Relaxed structures from a DFT study of interstitial O in BP (F-43m)

They can include metastable forms and reference structures, such as a clean host or a free molecule. Learned potentials proposed many of the starting structures, and made any amorphous part.

A periodic cell (B27OP27, charge -2), relaxed in r2SCAN:
55
Lattice="-6.8043 0 6.8043 0 6.8043 6.8043 -6.8043 6.8043 0" pbc="T T T"
B -4.537 4.535 0.088
B -4.536 2.264 2.273
B -2.265 4.536 2.272
B -9.075 6.798 2.28
B -4.538 6.808 2.274
B -6.803 9.072 2.281
P -3.399 3.398 3.401
P -5.675 5.672 3.4
P -7.94 7.935 3.385
B -4.531 0.082 4.546
B -8.994 4.542 4.548
B -4.537 4.535 4.544
B -0.087 4.527 4.548
B -6.808 6.809 4.547
B -2.267 6.807 4.541
B -4.545 8.996 4.546
B -9.069 9.066 4.547
P -5.673 3.399 5.674
P -7.92 5.67 5.669
P -3.401 5.671 5.673
P -5.669 7.921 5.668
P -10.208 7.955 5.667
P -7.961 10.206 5.67
B -6.809 4.537 6.818
B -9.076 6.801 6.812
B -4.539 6.806 6.818
B -11.34 9.067 6.817
B -6.804 9.075 6.811
B -9.072 11.338 6.82
P -7.94 3.382 7.935
P -5.667 5.663 7.927
P -12.494 7.933 7.932
P -7.938 7.938 7.944
P -3.384 7.94 7.933
P -10.214 10.21 7.927
P -7.936 12.491 7.932
P -10.211 5.667 7.954
P -5.668 10.208 7.954
B -4.537 4.535 9.007
B -6.798 6.796 9.088
B -9.081 9.079 9.087
B -6.809 11.338 9.077
P -7.954 5.664 10.208
P -10.214 7.926 10.209
P -5.666 7.951 10.209
P -12.463 10.224 10.226
P -7.927 10.21 10.209
P -10.225 12.457 10.229
B -6.808 9.068 11.346
O -11.351 11.353 11.292
P -10.24 10.239 12.445
P -12.44 12.435 12.438
P -7.939 7.935 12.492
B -9.088 9.089 13.601
B -13.592 13.588 13.599

A periodic cell (B27OP27), relaxed in r2SCAN:
55
Lattice="-6.8043 0 6.8043 0 6.8043 6.8043 -6.8043 6.8043 0" pbc="T T T"
O -6.515 7.136 1.004
B -4.522 2.281 2.258
P -3.39 3.413 3.384
P -5.656 5.717 3.363
P -7.89 7.955 3.364
B -4.529 0.014 4.536
B -6.791 2.273 4.534
B -2.253 2.255 4.509
B -4.55 4.549 4.508
B -9.046 4.56 4.545
B -6.778 6.83 4.526
B -2.259 6.803 4.547
B -6.803 11.356 4.554
P -3.42 5.662 5.649
P -5.667 3.413 5.662
P -7.91 5.697 5.66
P -10.192 7.942 5.662
P -5.65 7.958 5.665
P -7.945 10.191 5.652
B -0.215 6.59 6.643
B -9.031 2.272 6.819
B -4.519 2.282 6.794
B -2.361 4.444 6.773
B -11.332 4.574 6.819
B -6.782 4.56 6.806
B -9.047 6.825 6.805
B -4.521 6.817 6.802
B -6.792 9.086 6.802
P -7.889 3.421 7.944
P -10.184 5.715 7.943
P -5.65 5.689 7.938
P -3.382 7.948 7.926
P -7.919 7.957 7.938
P -5.659 10.224 7.926
P -8.079 12.331 7.876
P -10.222 10.192 7.962
P -12.23 8.185 8.184
B -2.245 6.803 9.042
B -6.806 11.362 9.039
B -9.054 4.551 9.07
B -6.79 6.817 9.077
B -9.04 9.088 9.097
B -11.324 11.375 9.099
B -11.213 6.874 9.161
B -13.532 9.208 9.169
P -7.925 5.683 10.205
P -5.654 7.953 10.196
P -7.908 10.234 10.203
P -10.177 12.505 10.205
P -10.129 7.967 10.271
P -12.444 10.289 10.278
B -11.302 9.11 11.38
P -7.958 7.939 12.427
P -12.468 12.461 12.436
P -10.169 10.24 12.504

A periodic cell (B27OP27, charge -1, atomic moments summing to 0.6 μB), relaxed in r2SCAN:
55
Lattice="-6.8043 0 6.8043 0 6.8043 6.8043 -6.8043 6.8043 0" pbc="T T T"
B -2.271 2.272 0.02
B -6.805 6.799 0.025
B -4.538 4.537 0.052
B -4.538 2.267 2.282
B -6.805 4.532 2.283
B -2.27 4.537 2.283
B -9.058 6.818 2.28
B -4.535 6.803 2.284
B -6.819 9.056 2.284
P -3.402 3.4 3.407
P -5.672 5.669 3.407
P -7.94 7.935 3.421
B -4.537 4.535 4.549
B -4.546 0.078 4.567
B -9.001 4.528 4.561
B -0.08 4.541 4.565
B -6.801 6.802 4.556
B -4.53 9.008 4.558
B -9.077 9.072 4.556
P -5.675 3.395 5.672
P -7.924 5.667 5.672
P -3.398 5.673 5.672
P -5.668 7.929 5.67
P -10.208 7.95 5.673
P -7.956 10.204 5.673
B -6.813 4.532 6.81
B -9.075 6.799 6.813
B -4.535 6.813 6.807
B -11.344 9.06 6.809
B -6.802 9.075 6.812
B -9.065 11.34 6.81
P -5.677 5.676 7.899
P -7.937 7.936 7.941
P -10.197 10.194 7.896
P -7.936 3.395 7.954
P -10.209 5.667 7.951
P -12.483 7.939 7.954
P -3.396 7.934 7.952
P -5.668 10.208 7.95
P -7.944 12.477 7.954
B -4.535 4.528 8.897
B -6.796 6.794 9.084
B -9.078 9.077 9.082
P -7.947 5.668 10.208
P -10.208 7.932 10.209
P -5.668 7.944 10.209
P -7.93 10.204 10.209
P -12.429 10.259 10.237
P -10.259 12.416 10.242
O -11.369 11.375 11.104
B -9.069 6.808 11.346
B -6.809 9.065 11.347
P -7.939 7.935 12.495
P -10.199 10.203 12.488
P -12.485 12.478 12.487

A periodic cell (B27OP27), relaxed in r2SCAN:
55
Lattice="-6.8043 0 6.8043 0 6.8043 6.8043 -6.8043 6.8043 0" pbc="T T T"
B -2.269 2.258 0.031
B -4.547 4.535 0.032
B -4.536 2.27 2.29
B -4.558 6.776 2.333
B -6.835 9.049 2.334
P -3.383 3.422 3.379
P -5.69 5.658 3.415
P -7.954 7.919 3.415
B -2.206 2.29 4.487
B -4.515 4.6 4.486
B -6.778 2.273 4.583
B -9.084 4.525 4.572
B -11.337 6.83 4.583
B -6.815 6.794 4.565
B -2.257 6.816 4.563
B -4.542 9.068 4.569
B -6.794 11.351 4.564
P -5.622 3.522 5.58
P -10.09 7.985 5.579
P -7.946 5.663 5.695
P -3.403 5.682 5.67
P -5.678 7.932 5.689
P -7.929 10.207 5.672
B -4.35 2.456 6.578
B -6.777 4.535 6.814
B -9.075 6.831 6.815
B -4.538 6.801 6.826
B -6.809 9.07 6.826
B -9.117 11.298 6.809
O -12.117 8.299 6.909
B -6.953 13.458 6.9
P -7.916 3.385 7.941
P -10.223 5.693 7.941
P -5.67 5.671 7.956
P -7.939 7.94 7.957
P -3.409 7.931 7.959
P -10.21 10.202 7.956
P -5.68 10.2 7.959
P -8.047 12.368 7.977
P -12.726 7.686 8.172
B -9.055 4.554 9.064
B -6.798 6.812 9.1
B -9.085 9.056 9.1
B -11.358 11.328 9.098
B -6.832 11.306 9.109
B -9.109 13.581 9.109
P -7.931 5.678 10.22
P -10.223 7.933 10.229
P -5.664 7.945 10.234
P -12.481 10.19 10.229
P -7.951 10.175 10.246
P -10.239 12.462 10.246
P -7.927 7.924 12.526
P -10.214 10.199 12.506
P -12.491 12.485 12.527

A periodic cell (B64OP64), relaxed in r2SCAN:
129
Lattice="-9.0723 0 9.0723 0 9.0723 9.0723 -9.0723 9.0723 0" pbc="T T T"
B -2.248 2.249 0.014
B -4.532 4.539 0.012
B -6.822 6.822 0.013
O -8.762 9.43 0.967
B -2.261 4.53 2.271
B -4.543 6.81 2.271
P -3.401 3.394 3.4
P -5.678 5.671 3.399
P -7.941 7.97 3.377
P -10.174 10.207 3.381
B -4.544 4.529 4.531
B -11.335 6.808 4.539
B -6.822 6.812 4.519
B -2.28 6.794 4.529
B -9.064 9.082 4.536
B -11.333 11.326 4.522
B -4.512 9.072 4.575
B -9.074 13.638 4.578
P -5.677 3.396 5.672
P -7.945 5.67 5.666
P -3.414 5.659 5.666
P -10.201 7.943 5.67
P -5.683 7.934 5.666
P -12.474 10.2 5.666
P -7.932 10.213 5.679
P -10.209 12.464 5.667
B -11.335 4.537 6.815
B -6.819 4.526 6.805
B -2.287 4.508 6.792
B -13.608 6.81 6.816
B -9.069 6.808 6.806
B -4.566 6.786 6.792
B -0.025 6.77 6.78
B -2.308 9.047 6.777
B -11.336 9.075 6.806
B -6.805 9.072 6.808
B -13.617 11.328 6.804
B -9.073 11.34 6.809
B -4.522 11.341 6.828
B -6.804 13.623 6.828
P -10.202 5.675 7.943
P -5.686 5.654 7.941
P -12.47 7.942 7.943
P -7.937 7.939 7.944
P -3.44 7.908 7.923
P -10.206 10.208 7.944
P -5.671 10.204 7.944
P -12.49 12.46 7.941
P -7.94 12.474 7.944
P -10.236 14.707 7.923
P -7.948 3.393 7.953
P -14.75 10.198 7.951
B -0.232 8.845 8.899
B -2.381 6.692 9.04
B -9.067 4.544 9.08
B -11.338 6.806 9.079
B -6.806 6.801 9.077
B -13.601 9.078 9.08
B -9.074 9.071 9.078
B -4.542 9.062 9.07
B -11.344 11.339 9.077
B -6.807 11.338 9.076
B -15.846 11.371 9.087
B -13.632 13.586 9.078
B -9.083 13.603 9.07
P -10.364 16.854 10.134
P -10.171 3.401 10.221
P -12.471 5.673 10.216
P -7.933 5.673 10.219
P -10.206 7.939 10.215
P -5.672 7.935 10.211
P -14.743 7.969 10.219
P -12.471 10.211 10.218
P -7.94 10.204 10.211
P -3.404 10.195 10.203
P -14.727 12.49 10.239
P -10.209 12.472 10.211
P -5.671 12.473 10.208
P -12.525 14.692 10.209
P -7.949 14.74 10.203
P -16.768 10.452 10.478
B -9.073 6.804 11.348
B -11.342 9.072 11.348
B -6.807 9.069 11.344
B -2.262 9.051 11.306
B -9.075 11.338 11.345
B -4.536 11.335 11.338
B -11.343 13.607 11.344
B -6.809 13.608 11.338
B -13.61 15.874 11.344
B -9.095 15.882 11.303
B -15.752 9.137 11.446
B -13.583 11.354 11.371
B -15.863 13.636 11.372
B -18.077 11.472 11.456
P -10.205 5.667 12.483
P -12.479 7.94 12.482
P -7.94 7.937 12.482
P -10.208 10.205 12.481
P -5.669 10.201 12.476
P -12.455 12.484 12.497
P -7.942 12.474 12.476
P -10.204 14.75 12.47
P -14.732 14.763 12.498
P -12.467 17.012 12.471
P -14.665 10.235 12.562
P -16.981 12.558 12.568
B -9.078 9.066 13.612
B -11.336 11.335 13.626
B -6.807 11.337 13.607
B -13.6 13.616 13.626
B -9.078 13.61 13.607
B -15.882 15.882 13.626
B -13.606 18.139 13.607
B -15.851 11.367 13.657
P -10.222 7.923 14.732
P -7.942 10.202 14.742
P -12.477 10.198 14.755
P -14.724 12.492 14.784
P -10.201 12.475 14.75
P -17.018 14.743 14.758
P -12.467 14.749 14.755
P -14.741 17.015 14.751
B -6.819 9.067 15.881
B -9.078 11.325 15.88
P -10.267 10.179 16.949
P -12.459 12.475 17.035
P -14.741 14.756 17.034
P -17.037 16.954 16.955

A periodic cell (B64OP64), relaxed in r2SCAN:
129
Lattice="-9.0723 0 9.0723 0 9.0723 9.0723 -9.0723 9.0723 0" pbc="T T T"
B -6.838 9.02 2.33
B -9.124 11.309 2.328
P -3.389 3.405 3.38
P -5.668 5.686 3.379
P -7.965 7.897 3.433
P -10.246 10.18 3.432
B -6.796 2.277 4.527
B -2.266 2.268 4.521
B -4.518 4.557 4.497
B -6.807 6.805 4.523
B -6.807 11.339 4.539
B -9.09 9.055 4.553
P -5.643 3.429 5.623
P -7.935 5.696 5.63
P -12.446 10.211 5.628
P -3.392 5.681 5.652
P -10.219 7.925 5.683
P -5.673 7.944 5.654
P -7.944 10.201 5.667
P -10.202 12.472 5.654
B -4.449 2.302 6.71
B -6.772 4.621 6.713
B -6.794 0.034 6.82
B -9.04 2.276 6.821
B -2.25 4.549 6.783
B -9.069 6.799 6.798
B -4.526 6.822 6.783
B -11.346 9.077 6.797
B -6.806 9.071 6.797
B -9.074 11.34 6.797
B -4.537 11.338 6.806
B -6.808 13.61 6.805
P -7.878 3.533 7.817
P -14.609 10.27 7.814
P -10.202 5.664 7.937
P -5.655 5.694 7.911
P -12.48 7.944 7.936
P -7.939 7.938 7.931
P -3.402 7.937 7.934
P -10.207 10.207 7.931
P -5.673 10.203 7.935
P -12.45 12.49 7.91
P -7.942 12.473 7.935
P -10.209 14.744 7.934
B -6.596 2.475 8.818
B -4.524 4.549 9.046
B -9.04 4.535 9.054
B -11.337 6.809 9.061
B -6.799 6.807 9.06
B -2.317 6.757 9.068
B -13.61 9.107 9.053
B -9.072 9.074 9.065
B -4.537 9.07 9.068
B -11.338 11.347 9.06
B -6.805 11.34 9.067
B -2.27 11.331 9.075
B -9.076 13.608 9.067
B -4.538 13.609 9.071
B -6.816 15.877 9.074
O -16.611 10.589 9.204
B -9.221 17.996 9.15
P -10.185 3.38 10.192
P -12.47 5.676 10.193
P -7.933 5.675 10.198
P -10.205 7.941 10.199
P -5.671 7.935 10.2
P -14.765 7.962 10.189
P -12.47 10.213 10.197
P -7.938 10.206 10.202
P -3.408 10.198 10.208
P -14.709 12.509 10.188
P -10.209 12.474 10.201
P -5.673 12.473 10.203
P -12.495 14.722 10.193
P -7.947 14.738 10.208
P -10.312 16.904 10.237
P -17.268 9.95 10.43
B -11.323 4.536 11.319
B -6.81 4.528 11.328
B -13.61 6.824 11.318
B -9.067 6.81 11.334
B -4.551 6.787 11.334
B -11.336 9.079 11.334
B -6.803 9.073 11.334
B -13.618 11.335 11.327
B -9.073 11.342 11.334
B -4.536 11.341 11.334
B -11.358 13.593 11.334
B -6.806 13.61 11.335
B -9.103 15.837 11.357
B -11.379 18.116 11.356
P -10.199 5.673 12.463
P -12.473 7.947 12.463
P -7.935 7.942 12.473
P -14.761 10.205 12.47
P -10.203 10.21 12.473
P -5.67 10.207 12.469
P -17.013 12.458 12.47
P -12.483 12.46 12.476
P -7.939 12.475 12.47
P -14.756 14.735 12.475
P -10.227 14.711 12.486
P -12.505 16.99 12.485
B -9.067 4.538 13.6
B -11.332 6.815 13.597
B -6.808 6.807 13.611
B -13.609 9.079 13.599
B -9.065 9.08 13.609
B -4.545 9.071 13.609
B -11.34 11.337 13.612
B -13.615 13.602 13.607
B -9.076 13.598 13.612
B -11.352 15.866 13.613
P -10.199 7.947 14.742
P -12.473 10.205 14.745
P -7.926 10.218 14.743
P -14.745 12.473 14.746
P -17.012 14.746 14.744
P -12.482 14.735 14.747
P -10.202 12.461 14.754
P -14.754 17.016 14.752
B -9.067 6.816 15.883
B -11.33 9.079 15.884
B -11.34 13.603 15.878
B -13.615 15.878 15.878
P -10.193 10.193 17.046
P -12.474 12.472 17.013
P -14.747 14.745 17.013
P -17.025 17.026 17.043

A periodic cell (B27OP27), relaxed in HSE06:
55
Lattice="-6.8043 0 6.8043 0 6.8043 6.8043 -6.8043 6.8043 0" pbc="T T T"
O -6.507 7.144 0.997
B -4.521 2.281 2.256
P -3.393 3.41 3.386
P -5.657 5.717 3.363
P -7.89 7.953 3.365
B -4.531 0.014 4.537
B -6.792 2.27 4.535
B -9.047 4.56 4.543
B -4.547 4.552 4.509
B -6.78 6.829 4.528
B -2.261 6.8 4.543
B -9.055 9.062 4.51
B -6.805 11.353 4.551
P -5.668 3.416 5.658
P -7.911 5.695 5.66
P -3.419 5.665 5.654
P -10.19 7.942 5.659
P -5.651 7.957 5.666
P -7.943 10.191 5.655
B -0.212 6.593 6.642
B -9.032 2.274 6.821
B -4.523 2.28 6.792
B -2.366 4.438 6.775
B -11.33 4.572 6.82
B -6.783 4.56 6.805
B -9.048 6.824 6.804
B -4.524 6.817 6.805
B -6.791 9.084 6.805
P -7.89 3.425 7.945
P -10.182 5.713 7.944
P -5.653 5.689 7.939
P -3.382 7.947 7.925
P -7.92 7.954 7.937
P -5.66 10.225 7.925
P -8.079 12.331 7.872
P -10.228 10.185 7.965
P -12.228 8.186 8.194
B -2.243 6.804 9.04
B -6.806 11.363 9.038
B -9.057 4.549 9.073
B -6.789 6.819 9.078
B -9.036 9.089 9.096
B -11.323 11.378 9.098
B -11.21 6.872 9.165
B -13.535 9.21 9.172
P -7.925 5.682 10.201
P -5.652 7.955 10.195
P -7.906 10.235 10.203
P -10.176 12.508 10.205
P -10.129 7.973 10.27
P -12.439 10.29 10.276
B -11.304 9.109 11.383
P -7.964 7.938 12.425
P -12.468 12.456 12.433
P -10.168 10.24 12.501

A periodic cell (B27OP27, charge -2), relaxed in HSE06:
55
Lattice="-6.8043 0 6.8043 0 6.8043 6.8043 -6.8043 6.8043 0" pbc="T T T"
B -4.537 4.535 0.088
B -6.809 4.534 2.273
B -2.265 4.537 2.274
B -9.079 6.793 2.287
B -4.536 6.807 2.273
B -6.798 9.079 2.284
P -3.402 3.398 3.399
P -5.673 5.672 3.4
P -7.938 7.938 3.385
B -4.53 0.083 4.547
B -8.994 4.543 4.547
B -4.537 4.535 4.544
B -0.086 4.528 4.548
B -6.809 6.806 4.546
B -2.267 6.807 4.54
B -4.543 8.996 4.548
B -9.072 9.067 4.546
P -5.674 3.398 5.672
P -7.92 5.668 5.671
P -3.402 5.672 5.672
P -5.671 7.92 5.667
P -10.209 7.957 5.669
P -7.96 10.204 5.669
B -6.806 4.537 6.818
B -9.077 6.8 6.81
B -4.539 6.808 6.816
B -11.34 9.07 6.817
B -6.802 9.075 6.811
B -9.072 11.337 6.815
P -7.943 3.384 7.933
P -5.666 5.666 7.926
P -12.494 7.934 7.933
P -7.941 7.937 7.942
P -3.385 7.937 7.937
P -10.212 10.211 7.926
P -7.938 12.49 7.934
P -10.21 5.665 7.954
P -5.668 10.209 7.955
B -4.538 4.534 9.003
B -6.799 6.797 9.087
B -9.081 9.078 9.088
B -4.539 9.067 9.077
P -7.953 5.665 10.21
P -10.215 7.926 10.211
P -5.665 7.949 10.211
P -12.454 10.23 10.235
P -7.927 10.211 10.21
P -10.234 12.449 10.235
B -6.808 9.068 11.343
O -11.351 11.352 11.298
P -10.243 10.245 12.44
P -12.433 12.43 12.432
P -7.938 7.936 12.491
B -9.093 9.088 13.598
B -13.59 13.585 13.597

A periodic cell (B27OP27, charge -1, net moment 1 μB), relaxed in HSE06:
55
Lattice="-6.8043 0 6.8043 0 6.8043 6.8043 -6.8043 6.8043 0" pbc="T T T"
B -2.271 2.272 0.019
B -6.803 6.798 0.023
B -4.539 4.537 0.051
B -4.54 2.265 2.281
B -6.806 4.532 2.283
B -2.267 4.538 2.281
B -9.062 6.814 2.28
B -4.535 6.806 2.281
B -6.816 9.059 2.286
P -3.402 3.4 3.405
P -5.671 5.67 3.406
P -7.941 7.936 3.417
B -4.537 4.534 4.547
B -2.264 6.809 4.544
B -4.547 0.079 4.57
B -9.001 4.526 4.562
B -0.08 4.542 4.566
B -6.803 6.801 4.553
B -4.529 9.008 4.56
B -9.076 9.073 4.553
P -5.674 3.396 5.672
P -7.925 5.667 5.673
P -3.399 5.673 5.67
P -5.669 7.926 5.669
P -10.206 7.952 5.673
P -7.956 10.204 5.673
B -6.814 4.532 6.809
B -9.076 6.799 6.813
B -4.534 6.813 6.806
B -11.344 9.06 6.809
B -6.801 9.074 6.812
B -9.065 11.341 6.807
P -5.676 5.675 7.895
P -7.936 7.935 7.942
P -10.197 10.195 7.892
P -7.935 3.392 7.952
P -10.21 5.666 7.952
P -12.485 7.94 7.952
P -3.395 7.935 7.951
P -5.669 10.208 7.952
P -7.943 12.478 7.952
B -4.536 4.527 8.894
B -6.794 6.792 9.084
B -9.08 9.077 9.082
P -7.948 5.669 10.211
P -10.208 7.93 10.212
P -5.669 7.945 10.211
P -7.93 10.203 10.21
P -12.421 10.266 10.243
P -10.267 12.409 10.25
O -11.37 11.377 11.111
B -6.809 9.065 11.348
P -7.937 7.936 12.495
P -10.198 10.201 12.489
P -12.484 12.478 12.486

A periodic cell (B27OP27), relaxed in DD-RSH-CAM:
55
Lattice="-6.8043 0 6.8043 0 6.8043 6.8043 -6.8043 6.8043 0" pbc="T T T"
O -6.508 7.143 1
B -4.521 2.281 2.256
P -3.392 3.411 3.386
P -5.657 5.718 3.363
P -7.889 7.953 3.364
B -4.531 0.014 4.537
B -6.792 2.27 4.535
B -9.047 4.56 4.543
B -4.547 4.553 4.509
B -6.78 6.828 4.529
B -2.26 6.801 4.544
B -9.054 9.062 4.51
B -6.804 11.354 4.552
P -5.668 3.417 5.658
P -7.912 5.695 5.659
P -3.418 5.665 5.653
P -10.189 7.942 5.658
P -5.652 7.957 5.665
P -7.942 10.192 5.655
B -0.209 6.596 6.645
B -9.032 2.274 6.821
B -4.525 2.278 6.791
B -2.366 4.438 6.776
B -11.33 4.572 6.82
B -6.783 4.56 6.805
B -9.048 6.823 6.805
B -4.524 6.817 6.805
B -6.791 9.084 6.805
P -7.89 3.424 7.945
P -10.182 5.713 7.943
P -5.653 5.689 7.938
P -3.382 7.947 7.925
P -7.92 7.955 7.936
P -5.659 10.225 7.925
P -8.078 12.332 7.874
P -10.229 10.184 7.965
P -12.233 8.181 8.189
B -2.242 6.805 9.041
B -6.805 11.364 9.039
B -9.056 4.549 9.073
B -6.789 6.819 9.079
B -9.036 9.089 9.096
B -11.323 11.378 9.099
B -11.211 6.872 9.164
B -13.535 9.209 9.17
P -7.924 5.682 10.202
P -5.652 7.955 10.195
P -7.906 10.235 10.203
P -10.176 12.508 10.204
P -10.129 7.972 10.269
P -12.44 10.289 10.276
B -11.304 9.108 11.382
P -7.962 7.938 12.426
P -12.468 12.457 12.434
P -10.168 10.24 12.501

A periodic cell (B27OP27, charge -2), relaxed in DD-RSH-CAM:
55
Lattice="-6.8043 0 6.8043 0 6.8043 6.8043 -6.8043 6.8043 0" pbc="T T T"
B -4.537 4.535 0.087
B -2.265 4.537 2.274
B -9.081 6.791 2.289
B -4.537 6.807 2.273
B -6.796 9.082 2.286
P -3.402 3.398 3.399
P -5.673 5.672 3.4
P -7.938 7.938 3.384
B -4.53 0.082 4.547
B -8.994 4.543 4.547
B -4.537 4.535 4.544
B -0.086 4.528 4.548
B -6.809 6.807 4.547
B -2.267 6.808 4.541
B -4.542 8.997 4.548
B -9.071 9.067 4.546
P -5.674 3.398 5.672
P -7.92 5.667 5.671
P -3.402 5.672 5.672
P -5.671 7.92 5.667
P -10.209 7.957 5.669
P -7.96 10.204 5.669
B -6.806 4.537 6.819
B -9.078 6.8 6.81
B -4.539 6.808 6.816
B -11.34 9.069 6.818
B -6.802 9.075 6.811
B -9.071 11.337 6.816
P -7.943 3.382 7.933
P -5.665 5.666 7.926
P -12.495 7.934 7.933
P -7.941 7.937 7.942
P -3.383 7.937 7.936
P -10.212 10.211 7.926
P -7.938 12.491 7.933
P -10.211 5.665 7.954
P -5.668 10.21 7.955
B -4.538 4.534 9.005
B -6.798 6.797 9.088
B -9.081 9.079 9.088
B -4.539 9.066 9.077
B -6.809 11.339 9.078
P -7.953 5.665 10.21
P -10.215 7.926 10.211
P -5.665 7.95 10.21
P -12.452 10.232 10.237
P -7.927 10.211 10.21
P -10.237 12.446 10.237
B -6.808 9.067 11.344
O -11.351 11.353 11.297
P -10.245 10.248 12.438
P -12.43 12.428 12.429
P -7.937 7.936 12.492
B -9.095 9.091 13.596
B -13.587 13.582 13.594

A periodic cell (B27OP27, charge -1, net moment 1 μB), relaxed in DD-RSH-CAM:
55
Lattice="-6.8043 0 6.8043 0 6.8043 6.8043 -6.8043 6.8043 0" pbc="T T T"
B -2.272 2.273 0.019
B -4.539 4.537 0.049
B -6.802 6.796 0.023
B -4.54 2.265 2.281
B -6.806 4.532 2.283
B -2.267 4.538 2.281
B -9.064 6.812 2.285
B -4.535 6.806 2.281
B -6.814 9.062 2.289
P -3.402 3.4 3.404
P -5.671 5.67 3.405
P -7.94 7.936 3.416
B -4.537 4.534 4.548
B -2.264 6.809 4.544
B -4.548 0.078 4.569
B -9.002 4.526 4.562
B -0.079 4.543 4.566
B -6.803 6.801 4.553
B -4.528 9.009 4.56
B -9.076 9.072 4.554
P -5.675 3.396 5.672
P -7.925 5.667 5.672
P -3.399 5.673 5.67
P -5.669 7.926 5.668
P -10.207 7.952 5.672
P -7.955 10.205 5.672
B -6.814 4.532 6.809
B -9.076 6.799 6.813
B -4.534 6.814 6.807
B -11.344 9.06 6.809
B -6.801 9.074 6.812
B -9.064 11.341 6.808
P -5.676 5.676 7.894
P -7.937 7.935 7.941
P -10.196 10.194 7.891
P -7.935 3.392 7.953
P -10.21 5.666 7.951
P -12.486 7.94 7.953
P -3.394 7.934 7.952
P -5.669 10.208 7.951
P -7.944 12.479 7.953
B -4.536 4.527 8.893
B -6.794 6.793 9.084
B -9.08 9.077 9.082
P -7.948 5.669 10.21
P -10.208 7.93 10.211
P -5.67 7.945 10.211
P -7.93 10.203 10.21
P -12.418 10.27 10.244
P -10.27 12.406 10.25
O -11.37 11.377 11.11
B -6.809 9.065 11.349
P -7.937 7.936 12.496
P -10.198 10.202 12.488
P -12.484 12.478 12.485
